Relaxed structures: Ag2Ta8O21

One point defect at a time was put into Ag2Ta8O21: O vacancy (site 1 of 8); O vacancy (site 6 of 8); Ta vacancy (site 1 of 4). The perfect cell has 31 atoms. Its lattice was held, and the atoms relaxed.

Ag2Ta8O21 (C2/m), relaxed in PBEsol (VASP):
{"group": "C2/m", "cell": {"a": 10.664, "b": 6.457, "c": 10.271, "beta": 100.1}, "sites": [["Ag", "4h", 0, 0.2549, 0.5], ["O", "2a", 0, 0, 0], ["O", "4i", 0.056, 0, 0.38], ["O", "4i", 0.0987, 0.5, 0.6268], ["O", "4i", 0.1629, 0.5, 0.016], ["O", "4i", 0.1998, 0, 0.219], ["O", "8j", 0.0433, 0.3149, 0.1881], ["O", "8j", 0.1588, 0.1837, 0.8144], ["O", "8j", 0.2292, 0.3203, 0.393], ["Ta", "4i", 0.0003, 0, 0.817], ["Ta", "4i", 0.1225, 0.5, 0.836], ["Ta", "4i", 0.1971, 0.5, 0.2241], ["Ta", "4i", 0.2419, 0, 0.433]]}

A neutral O vacancy (site 1 of 8) in Ag2Ta8O21 (C2/m), 31-atom cell, relaxed in r2SCAN (VASP):
30
Lattice="5.3548 -3.2391 0.01 5.3548 3.2391 0.01 -1.8183 0 10.1311" pbc="T T T"
O 10.629 0 0.052
O 7.057 0 0.164
Ta 3.735 0 1.725
O 3.3 -2.038 1.911
O 5.472 -1.19 1.949
Ta -0.315 0 1.853
O 5.472 1.19 1.949
O 3.3 2.038 1.911
Ta 7.078 0 2.311
O 1.659 0 2.353
O 3.658 0 3.88
O 7.112 -1.163 4.046
O 7.112 1.163 4.046
Ta 1.861 0 4.511
Ag 4.675 -1.94 4.574
Ag 4.675 1.94 4.574
Ta 7.034 0 5.81
O 1.818 -1.159 6.196
O 1.818 1.159 6.196
O 5.217 0 6.273
O 8.946 0 6.361
Ta 1.819 0 7.91
O 7.086 0 7.945
O 5.547 -2.057 8.276
O 3.378 -1.202 8.294
Ta 9.211 0 8.268
O 3.378 1.202 8.294
O 5.547 2.057 8.276
Ta 5.115 0 8.474
O 1.776 0 10.051

A neutral O vacancy (site 1 of 8) in Ag2Ta8O21 (C2/m), 31-atom cell, relaxed in PBEsol (VASP):
30
Lattice="5.332 -3.2287 0.0076 5.332 3.2287 0.0076 -1.8149 0 10.1091" pbc="T T T"
O 10.582 0 0.05
O 7.025 0 0.168
Ta 3.716 0 1.723
O 3.283 -2.029 1.901
O 5.447 -1.189 1.941
Ta -0.322 0 1.858
O 5.447 1.189 1.941
O 3.283 2.029 1.901
Ta 7.044 0 2.301
O 1.656 0 2.355
O 3.663 0 3.878
O 7.08 -1.164 4.03
O 7.08 1.164 4.03
Ta 1.856 0 4.5
Ag 4.663 -1.935 4.554
Ag 4.663 1.935 4.554
Ta 6.999 0 5.79
O 1.802 -1.158 6.183
O 1.802 1.158 6.183
O 5.179 0 6.272
O 8.91 0 6.33
Ta 1.803 0 7.891
O 7.057 0 7.921
Ta 9.165 0 8.244
O 5.52 -2.047 8.26
O 3.358 -1.201 8.275
O 3.358 1.201 8.275
O 5.52 2.047 8.26
Ta 5.086 0 8.448
O 1.767 0 10.022

A neutral O vacancy (site 6 of 8) in Ag2Ta8O21 (C2/m), 31-atom cell, spin-polarized, relaxed in r2SCAN (VASP):
30
Lattice="5.3548 -3.2391 0.01 5.3548 3.2391 0.01 -1.8183 0 10.1311" pbc="T T T"
O 0.013 0 0.019
Ta 3.723 0 1.657
O 3.28 -2.062 1.821
O 3.28 2.062 1.821
O 5.473 -1.187 1.873
Ta 10.359 0 1.872
O 5.473 1.187 1.873
O 1.734 0 2.231
Ta 7.049 0 2.365
O -0.081 0 3.844
O 3.602 0 3.778
O 7.098 -1.172 4.031
O 7.098 1.172 4.031
Ta 1.796 0 4.4
Ag 4.454 -1.567 5.053
Ag 4.454 1.567 5.053
Ta 7.197 0 5.779
O 1.802 -1.16 6.173
O 1.802 1.16 6.173
O 9.063 0 6.308
O 5.347 0 6.368
Ta 1.803 0 7.898
O 7.199 0 7.903
O 5.566 -2.025 8.305
O 3.385 -1.2 8.275
Ta 5.102 0 8.321
Ta 9.196 0 8.325
O 3.385 1.2 8.275
O 5.566 2.025 8.305
O 1.791 0 9.979

A neutral O vacancy (site 6 of 8) in Ag2Ta8O21 (C2/m), 31-atom cell, spin-polarized, relaxed in PBEsol (VASP):
30
Lattice="5.332 -3.2287 0.0076 5.332 3.2287 0.0076 -1.8149 0 10.1091" pbc="T T T"
O 10.659 0 0.031
Ta 3.725 0 1.658
O 3.271 -2.05 1.818
O 3.271 2.05 1.818
O 5.475 -1.183 1.859
Ta -0.329 0 1.852
O 5.475 1.183 1.859
O 1.736 0 2.237
Ta 7.036 0 2.367
O 3.622 0 3.761
O -0.076 0 3.854
O 7.07 -1.167 4.017
O 7.07 1.167 4.017
Ta 1.799 0 4.405
Ag 4.386 -1.582 5.024
Ag 4.386 1.582 5.024
Ta 7.14 0 5.76
O 1.766 -1.159 6.167
O 1.766 1.159 6.167
O 5.259 0 6.33
O 9.015 0 6.296
Ta 1.784 0 7.877
O 7.133 0 7.893
O 3.389 -1.187 8.241
O 3.389 1.187 8.241
O 5.545 -2.016 8.316
Ta 5.072 0 8.258
Ta 9.174 0 8.298
O 5.545 2.016 8.316
O 1.808 0 9.948

A neutral Ta vacancy (site 1 of 4) in Ag2Ta8O21 (C2/m), 31-atom cell, relaxed in r2SCAN (VASP) (doubtful: the cell, or its vacuum, may be too small for this result):
30
Lattice="5.3548 -3.2391 0.01 5.3548 3.2391 0.01 -1.8183 0 10.1311" pbc="T T T"
O 10.591 0 0.03
O 7.155 0 0.095
Ta 3.795 0 1.651
O 3.347 -1.996 1.92
O 5.58 -1.212 1.857
O 5.58 1.212 1.857
O 3.347 1.996 1.92
Ta -0.074 0 1.971
Ta 7.196 0 2.021
O 1.804 0 2.053
O 4.134 0 3.789
O -0.483 0 3.88
O 7.065 -0.753 4.053
O 7.065 0.753 4.053
Ag 4.059 -1.585 4.982
Ag 4.059 1.585 4.982
Ta 7.013 0 5.995
O 9.09 0 6.245
O 1.871 -1.274 6.29
O 5.127 0 6.316
O 1.871 1.274 6.29
Ta 1.822 0 7.8
O 7.122 0 7.996
O 5.55 -2.059 8.273
O 3.426 -1.197 8.259
O 3.426 1.197 8.259
O 5.55 2.059 8.273
Ta -1.481 0 8.379
Ta 5.081 0 8.418
O 1.879 0 9.968

A neutral Ta vacancy (site 1 of 4) in Ag2Ta8O21 (C2/m), 31-atom cell, relaxed in PBEsol (VASP) (doubtful: the cell, or its vacuum, may be too small for this result):
30
Lattice="5.332 -3.2287 0.0076 5.332 3.2287 0.0076 -1.8149 0 10.1091" pbc="T T T"
O 10.531 0 0.027
O 7.121 0 0.093
Ta 3.771 0 1.655
O 3.336 -1.994 1.913
O 5.551 -1.212 1.855
O 5.551 1.212 1.855
O 3.336 1.994 1.913
Ta -0.11 0 1.968
O 1.79 0 2.029
Ta 7.149 0 2.014
O 4.102 0 3.776
O -0.487 0 3.884
O 7.034 -0.75 4.033
O 7.034 0.75 4.033
Ag 4.035 -1.578 4.975
Ag 4.035 1.578 4.975
Ta 6.992 0 5.972
O 9.064 0 6.23
O 1.864 -1.272 6.277
O 5.101 0 6.292
O 1.864 1.272 6.277
Ta 1.817 0 7.787
O 7.096 0 7.978
O 3.413 -1.197 8.237
O 3.413 1.197 8.237
O 5.532 -2.05 8.258
O 5.532 2.05 8.258
Ta -1.475 0 8.359
Ta 5.067 0 8.386
O 1.879 0 9.94
